SnAs4S7 (Cm)

SnAs4S7 was built from GeBi4S7 (Cm) by replacing Ge by Sn, then replacing Bi by As.

How was it computed?
VASP relaxed the cell in PBEsol, with PBE PAW potentials (S, As, Sn_d), a 450 eV cutoff, Gaussian smearing of 0.02 eV. That geometry also served for the hybrid HSE06 (VASP).

Computing times, on virtual CPUs of a shared Intel Xeon server
Method | k-points | One run
PBEsol (VASP) | 7×7×2 | not given
r2SCAN (GPAW) | 7×7×2 | 10 min on 6 CPUs
LC-ωPBE (VASP) | 4×4×1 | not given
HSE06 (VASP) | 4×4×1 | not given
One run is the wall time to compute the 12-atom cell from scratch, at fixed geometry with those k-points, plus any analysis of its bands, orbitals and charges, which differs between methods.

An atom moved by 1.2 Å as the cell relaxed, so its bonds may not be those that it was built with. The formation energy's elemental references include the S8 molecule. A review of the runs doubts the band gap from LC-ωPBE (VASP), as the k-mesh, or the interpolation on it, may be too coarse.

Where are the atoms?
{"space_group": "Cm (No. 8)", "abc_angstrom": [13.223, 3.624, 11.355], "angles": [90, 107.24, 90], "sites": [["S", "2a", 0.0246, 0, 0.7827], ["S", "2a", 0.258, 0, 0.6527], ["S", "2a", 0.4321, 0, 0.0121], ["S", "2a", 0.5225, 0, 0.5236], ["S", "2a", 0.7068, 0, 0.9967], ["S", "2a", 0.6791, 0, 0.3152], ["S", "2a", 0.9425, 0, 0.2673], ["Sn", "2a", 0.8625, 0, 0.5649], ["As", "2a", 0.0418, 0, 0.1382], ["As", "2a", 0.1156, 0, 0.4346], ["As", "2a", 0.3037, 0, 0.1161], ["As", "2a", 0.626, 0, 0.7315]]}

What does the calculation predict?
Property | Method and value
Band gap (eV) | PBEsol gives 0.50, HSE06 gives 0.88
Formation energy (eV/atom) | PBEsol gives −0.141
Volume per atom (Å³) | PBEsol gives 21.65
Harmonic-mean electron mass (m_e) | PBEsol gives 0.202

In PBEsol the gap is indirect; the conduction edge is mainly As p and S s. LC-ωPBE typically makes a semiconductor's gap 4.5 eV too wide. The hybrid LC-ωPBE in the program VASP disagrees on the band gap, giving 4.84 eV. The machine-learned potential PET-MAD-S 1.6 disagrees on the volume per atom, giving 25.14 Å³.

What is known of its stability?
At 0 K, the machine-learned potential PET-MAD-S 1.6 finds it unstable against strain.